Relaxed structures: Cu2ZnSiSe2Te2

In Cu2ZnSiSe2Te2, one Si atom in 4 was replaced by Ga, Ge or Sn. All runs used one cell of 32 atoms, in which the atoms and the lattice relaxed.

Cu2ZnSiSe2Te2 (Fmm2), relaxed in r2SCAN+SOC:
{"group": "Fmm2", "cell": {"a": 8.093, "b": 8.222, "c": 11.455}, "sites": [["Cu", "8b", 0.25, 0.25, 0.4998], ["Se", "8d", 0.2353, 0, 0.3898], ["Si", "4a", 0, 0, 0.2701], ["Te", "8c", 0, 0.2422, 0.1346], ["Zn", "4a", 0, 0, 0.7703]]}

Ga substituting for Si in Cu2ZnSiSe2Te2 (Fmm2), 1 in 4, relaxed in r2SCAN:
{"group": "Imm2", "cell": {"a": 8.249, "b": 15.976, "c": 11.615}, "sites": [["Cu", "8e", 0.2484, 0.1249, 0.9974], ["Cu", "8e", 0.2496, 0.1269, 0.5007], ["Ga", "2b", 0, 0.5, 0.7704], ["Se", "4d", 0, 0.1184, 0.8864], ["Se", "4d", 0, 0.1314, 0.3901], ["Se", "4d", 0, 0.3674, 0.3889], ["Se", "4d", 0, 0.3776, 0.8958], ["Si", "2a", 0, 0, 0.7686], ["Si", "4d", 0, 0.2487, 0.2698], ["Te", "4c", 0.2424, 0, 0.6341], ["Te", "4c", 0.2469, 0.5, 0.6317], ["Te", "8e", 0.2443, 0.2483, 0.137], ["Zn", "2a", 0, 0, 0.2645], ["Zn", "2b", 0, 0.5, 0.2695], ["Zn", "4d", 0, 0.253, 0.7741]]}

Ga substituting for Si in Cu2ZnSiSe2Te2 (Fmm2), 1 in 4, relaxed in PBEsol:
{"group": "Imm2", "cell": {"a": 8.189, "b": 15.883, "c": 11.509}, "sites": [["Cu", "8e", 0.2484, 0.3752, 0.0036], ["Cu", "8e", 0.2491, 0.373, 0.4996], ["Ga", "2a", 0, 0, 0.2297], ["Se", "4d", 0, 0.1228, 0.1026], ["Se", "4d", 0, 0.1318, 0.6092], ["Se", "4d", 0, 0.3696, 0.6081], ["Se", "4d", 0, 0.3806, 0.112], ["Si", "2b", 0, 0.5, 0.2315], ["Si", "4d", 0, 0.2513, 0.7303], ["Te", "4c", 0.2438, 0.5, 0.3671], ["Te", "4c", 0.2479, 0, 0.3695], ["Te", "8e", 0.2455, 0.2519, 0.8643], ["Zn", "2a", 0, 0, 0.7299], ["Zn", "2b", 0, 0.5, 0.7347], ["Zn", "4d", 0, 0.2471, 0.2259]]}

Ga substituting for Si in Cu2ZnSiSe2Te2 (Fmm2), 1 in 4, relaxed in r2SCAN+SOC:
{"group": "Imm2", "cell": {"a": 8.248, "b": 16.026, "c": 11.584}, "sites": [["Cu", "8e", 0.2484, 0.3752, 0.0025], ["Cu", "8e", 0.2495, 0.3731, 0.4992], ["Ga", "2a", 0, 0, 0.2295], ["Se", "4d", 0, 0.1225, 0.1041], ["Se", "4d", 0, 0.1326, 0.6108], ["Se", "4d", 0, 0.3686, 0.6098], ["Se", "4d", 0, 0.3816, 0.1134], ["Si", "2b", 0, 0.5, 0.2313], ["Si", "4d", 0, 0.2512, 0.7302], ["Te", "4c", 0.2426, 0.5, 0.3662], ["Te", "4c", 0.2469, 0, 0.3686], ["Te", "8e", 0.2444, 0.2516, 0.8633], ["Zn", "2a", 0, 0, 0.7304], ["Zn", "2b", 0, 0.5, 0.7355], ["Zn", "4d", 0, 0.2471, 0.2259]]}

Ge substituting for Si in Cu2ZnSiSe2Te2 (Fmm2), 1 in 4, relaxed in r2SCAN:
{"group": "Imm2", "cell": {"a": 8.235, "b": 16.23, "c": 11.475}, "sites": [["Cu", "8e", 0.2493, 0.1259, 0.5015], ["Cu", "8e", 0.2495, 0.1256, 0.9984], ["Ge", "2b", 0, 0.5, 0.7688], ["Se", "4d", 0, 0.1177, 0.8883], ["Se", "4d", 0, 0.1321, 0.3899], ["Se", "4d", 0, 0.3671, 0.3888], ["Se", "4d", 0, 0.3785, 0.8952], ["Si", "2a", 0, 0, 0.7696], ["Si", "4d", 0, 0.2494, 0.27], ["Te", "4c", 0.2418, 0, 0.6344], ["Te", "4c", 0.2481, 0.5, 0.6296], ["Te", "8e", 0.243, 0.2492, 0.1356], ["Zn", "2a", 0, 0, 0.2694], ["Zn", "2b", 0, 0.5, 0.2696], ["Zn", "4d", 0, 0.2507, 0.7719]]}

Ge substituting for Si in Cu2ZnSiSe2Te2 (Fmm2), 1 in 4, relaxed in PBEsol:
{"group": "Imm2", "cell": {"a": 8.183, "b": 16.152, "c": 11.36}, "sites": [["Cu", "8e", 0.2489, 0.126, 0.5013], ["Cu", "8e", 0.2497, 0.1257, 0.9978], ["Ge", "2b", 0, 0.5, 0.7688], ["Se", "4d", 0, 0.1187, 0.8899], ["Se", "4d", 0, 0.1312, 0.3914], ["Se", "4d", 0, 0.368, 0.3902], ["Se", "4d", 0, 0.3775, 0.8969], ["Si", "2a", 0, 0, 0.7694], ["Si", "4d", 0, 0.2493, 0.2697], ["Te", "4c", 0.2434, 0, 0.6328], ["Te", "4c", 0.2498, 0.5, 0.628], ["Te", "8e", 0.2445, 0.2491, 0.1342], ["Zn", "2a", 0, 0, 0.2699], ["Zn", "2b", 0, 0.5, 0.2702], ["Zn", "4d", 0, 0.2507, 0.7729]]}

Ge substituting for Si in Cu2ZnSiSe2Te2 (Fmm2), 1 in 4, relaxed in r2SCAN+SOC:
{"group": "Imm2", "cell": {"a": 8.237, "b": 16.229, "c": 11.481}, "sites": [["Cu", "8e", 0.2493, 0.374, 0.4986], ["Cu", "8e", 0.2495, 0.3744, 0.0018], ["Ge", "2a", 0, 0, 0.2311], ["Se", "4d", 0, 0.1216, 0.1047], ["Se", "4d", 0, 0.1329, 0.6112], ["Se", "4d", 0, 0.368, 0.6101], ["Se", "4d", 0, 0.3822, 0.1116], ["Si", "2b", 0, 0.5, 0.2304], ["Si", "4d", 0, 0.2506, 0.7301], ["Te", "4c", 0.242, 0.5, 0.3657], ["Te", "4c", 0.2484, 0, 0.3705], ["Te", "8e", 0.2433, 0.2508, 0.8644], ["Zn", "2a", 0, 0, 0.7303], ["Zn", "2b", 0, 0.5, 0.7305], ["Zn", "4d", 0, 0.2493, 0.2278]]}

Ge substituting for Si in Cu2ZnSiSe2Te2 (Fmm2), 1 in 4, relaxed in HSE06:
{"group": "Imm2", "cell": {"a": 8.278, "b": 16.242, "c": 11.579}, "sites": [["Cu", "8e", 0.249, 0.3742, 0.4988], ["Cu", "8e", 0.2497, 0.3742, 0.0016], ["Ge", "2a", 0, 0, 0.2313], ["Se", "4d", 0, 0.1202, 0.107], ["Se", "4d", 0, 0.134, 0.6126], ["Se", "4d", 0, 0.3668, 0.6118], ["Se", "4d", 0, 0.3836, 0.1128], ["Si", "2b", 0, 0.5, 0.2304], ["Si", "4d", 0, 0.2506, 0.7301], ["Te", "4c", 0.2397, 0.5, 0.3636], ["Te", "4c", 0.2459, 0, 0.3681], ["Te", "8e", 0.2408, 0.2506, 0.8625], ["Zn", "2a", 0, 0, 0.731], ["Zn", "2b", 0, 0.5, 0.7309], ["Zn", "4d", 0, 0.2497, 0.2287]]}

Sn substituting for Si in Cu2ZnSiSe2Te2 (Fmm2), 1 in 4, relaxed in r2SCAN:
{"group": "Imm2", "cell": {"a": 8.266, "b": 16.289, "c": 11.553}, "sites": [["Cu", "8e", 0.2455, 0.1274, 0.5054], ["Cu", "8e", 0.2486, 0.1269, 0.9948], ["Se", "4d", 0, 0.1177, 0.8849], ["Se", "4d", 0, 0.1316, 0.3902], ["Se", "4d", 0, 0.3664, 0.3875], ["Se", "4d", 0, 0.3714, 0.9037], ["Si", "2a", 0, 0, 0.7679], ["Si", "4d", 0, 0.2485, 0.27], ["Sn", "2b", 0, 0.5, 0.7704], ["Te", "4c", 0.2415, 0, 0.1221], ["Te", "4c", 0.2421, 0, 0.6339], ["Te", "8e", 0.2439, 0.2474, 0.1372], ["Zn", "2a", 0, 0, 0.2688], ["Zn", "2b", 0, 0.5, 0.2689], ["Zn", "4d", 0, 0.2502, 0.7726]]}

Sn substituting for Si in Cu2ZnSiSe2Te2 (Fmm2), 1 in 4, relaxed in PBEsol:
{"group": "Imm2", "cell": {"a": 8.211, "b": 16.211, "c": 11.434}, "sites": [["Cu", "8e", 0.2452, 0.3726, 0.4948], ["Cu", "8e", 0.2488, 0.3731, 0.0058], ["Se", "4d", 0, 0.1294, 0.0943], ["Se", "4d", 0, 0.1326, 0.6111], ["Se", "4d", 0, 0.3693, 0.608], ["Se", "4d", 0, 0.3812, 0.1138], ["Si", "2b", 0, 0.5, 0.2323], ["Si", "4d", 0, 0.2516, 0.7302], ["Sn", "2a", 0, 0, 0.2294], ["Te", "4c", 0.2398, 0.5, 0.8796], ["Te", "4c", 0.2437, 0.5, 0.3676], ["Te", "8e", 0.2453, 0.2528, 0.8643], ["Zn", "2a", 0, 0, 0.7304], ["Zn", "2b", 0, 0.5, 0.7304], ["Zn", "4d", 0, 0.2495, 0.2267]]}

Sn substituting for Si in Cu2ZnSiSe2Te2 (Fmm2), 1 in 4, relaxed in r2SCAN+SOC:
{"group": "Imm2", "cell": {"a": 8.268, "b": 16.287, "c": 11.559}, "sites": [["Cu", "8e", 0.2454, 0.3725, 0.4948], ["Cu", "8e", 0.2486, 0.373, 0.0053], ["Se", "4d", 0, 0.1286, 0.0962], ["Se", "4d", 0, 0.1335, 0.6125], ["Se", "4d", 0, 0.3685, 0.6097], ["Se", "4d", 0, 0.3822, 0.115], ["Si", "2b", 0, 0.5, 0.2321], ["Si", "4d", 0, 0.2515, 0.73], ["Sn", "2a", 0, 0, 0.2295], ["Te", "4c", 0.2415, 0.5, 0.8779], ["Te", "4c", 0.2422, 0.5, 0.3661], ["Te", "8e", 0.2441, 0.2526, 0.8628], ["Zn", "2a", 0, 0, 0.7311], ["Zn", "2b", 0, 0.5, 0.7312], ["Zn", "4d", 0, 0.2497, 0.2272]]}

Sn substituting for Si in Cu2ZnSiSe2Te2 (Fmm2), 1 in 4, relaxed in HSE06:
{"group": "Imm2", "cell": {"a": 8.309, "b": 16.301, "c": 11.655}, "sites": [["Cu", "8e", 0.2455, 0.1274, 0.5049], ["Cu", "8e", 0.2489, 0.1271, 0.9949], ["Se", "4d", 0, 0.1163, 0.884], ["Se", "4d", 0, 0.1327, 0.3885], ["Se", "4d", 0, 0.3654, 0.386], ["Se", "4d", 0, 0.3727, 0.9015], ["Si", "2a", 0, 0, 0.7679], ["Si", "4d", 0, 0.2485, 0.2699], ["Sn", "2b", 0, 0.5, 0.7699], ["Te", "4c", 0.2398, 0, 0.6358], ["Te", "4c", 0.2433, 0, 0.1245], ["Te", "8e", 0.2416, 0.2476, 0.1392], ["Zn", "2a", 0, 0, 0.2685], ["Zn", "2b", 0, 0.5, 0.268], ["Zn", "4d", 0, 0.2497, 0.7723]]}
